Crystal record: La3Zn2CdGa9 (F222)

La3Zn2CdGa9 was built from LaZnGa3 (I-4m2) by replacing 33.3% of the Zn by Cd in an ordered pattern.

Structure relaxed by r2SCAN in the program VASP. Relaxed separately: PBEsol (VASP), the machine-learned potential MACE-MPA-0 and BEEF-vdW (VASP).

Computing times, on virtual CPUs of a shared Intel Xeon server
Method | k-points | One run
r2SCAN (VASP) | 6×6×6 | 10 min on 16 CPUs
PBEsol (VASP) | 6×6×6 | 3.9 min on 12 CPUs
BEEF-vdW (VASP) | 6×6×6 | 2.5 min on 16 CPUs
MACE-MPA-0 | n/a | under 1 s on 1 CPU
One run is the wall time to compute the 15-atom cell from scratch, at fixed geometry with those k-points, plus any analysis of its bands, orbitals and charges, which differs between methods.

BEEF-vdW is a GGA with nonlocal correlation for dispersion forces, fitted with surface chemistry in mind. The density of states is a broadened average over interpolated bands, and can be 20% or more from the value at the Fermi level itself.

Orthorhombic, F222 (No. 22), with a = 6.201 Å, b = 10.555 Å, c = 18.616 Å
Cd 4c (1/4, 1/4, 1/4)
Zn 8h (1/4, 1/4, 0.5807)
Ga 4d (1/4, 1/4, 3/4), 8h (1/4, 1/4, 0.0824), 16k (0.011, 0.1164, 0.6631), 8f (0, 0.1174, 0)
La 8g (0, 0, 0.1653), 4b (0, 0, 1/2)

At 0 K, MACE-MPA-0 finds no imaginary vibration in a supercell of 60 atoms.

Property | Method and value
Formation energy (eV/atom) | r2SCAN gives −0.572, PBEsol gives −0.528, MACE-MPA-0 gives −0.522, BEEF-vdW gives −0.479
Volume per atom (Å³) | r2SCAN gives 20.31, PBEsol gives 19.75, MACE-MPA-0 gives 20.75, BEEF-vdW gives 21.20
Bulk modulus (GPa) | MACE-MPA-0 gives 67
Density of states within 0.4 eV of E_F (states/eV per atom) | r2SCAN gives 0.28, PBEsol gives 0.32, BEEF-vdW gives 0.38

It has no band gap in r2SCAN. r2SCAN in the program GPAW has no result, as it didn't converge within the allowed steps.